Relaxed structures: Li2AgBi

Superlattices of Li2AgBi and Li2AgSb were built with (001) interfaces. Each has n planes of Bi and then n of Sb, and n was varied. Each stands free: its atoms and lattice relaxed, so the two kinds of layer share one in-plane lattice. The two pure crystals are given unstrained, in the same structure.

Li4Ag2BiSb (P-4m2), 1 + 1 superlattice, unstable to distortion according to a learned potential, relaxed in r2SCAN (VASP):
{"group": "P-4m2", "cell": {"a": 4.725, "c": 6.71}, "sites": [["Ag", "2g", 0, 0.5, 0.7617], ["Bi", "1c", 0.5, 0.5, 0.5], ["Li", "1b", 0.5, 0.5, 0], ["Li", "1d", 0, 0, 0.5], ["Li", "2g", 0, 0.5, 0.2469], ["Sb", "1a", 0, 0, 0]]}

Li4Ag2BiSb (P-4m2), 3 + 3 superlattice, unstable to distortion according to a learned potential, relaxed in r2SCAN (VASP):
{"group": "P-4m2", "cell": {"a": 4.748, "c": 19.962}, "sites": [["Ag", "2g", 0, 0.5, 0.2598], ["Ag", "2g", 0, 0.5, 0.5804], ["Ag", "2g", 0, 0.5, 0.9137], ["Bi", "1a", 0, 0, 0], ["Bi", "2f", 0.5, 0.5, 0.1721], ["Li", "1b", 0.5, 0.5, 0], ["Li", "1d", 0, 0, 0.5], ["Li", "2e", 0, 0, 0.1736], ["Li", "2f", 0.5, 0.5, 0.3397], ["Li", "2g", 0, 0.5, 0.0863], ["Li", "2g", 0, 0.5, 0.4197], ["Li", "2g", 0, 0.5, 0.7424], ["Sb", "1c", 0.5, 0.5, 0.5], ["Sb", "2e", 0, 0, 0.3388]]}

Li4Ag2BiSb (P-4m2), 3 + 3 superlattice, unstable to distortion according to a learned potential, relaxed in PBEsol (GPAW):
{"group": "P-4m2", "cell": {"a": 4.729, "c": 19.679}, "sites": [["Ag", "2g", 0, 0.5, 0.2594], ["Ag", "2g", 0, 0.5, 0.5805], ["Ag", "2g", 0, 0.5, 0.9138], ["Bi", "1a", 0, 0, 0], ["Bi", "2f", 0.5, 0.5, 0.1719], ["Li", "1b", 0.5, 0.5, 0], ["Li", "1d", 0, 0, 0.5], ["Li", "2e", 0, 0, 0.173], ["Li", "2f", 0.5, 0.5, 0.3394], ["Li", "2g", 0, 0.5, 0.0862], ["Li", "2g", 0, 0.5, 0.4194], ["Li", "2g", 0, 0.5, 0.7425], ["Sb", "1c", 0.5, 0.5, 0.5], ["Sb", "2e", 0, 0, 0.3385]]}
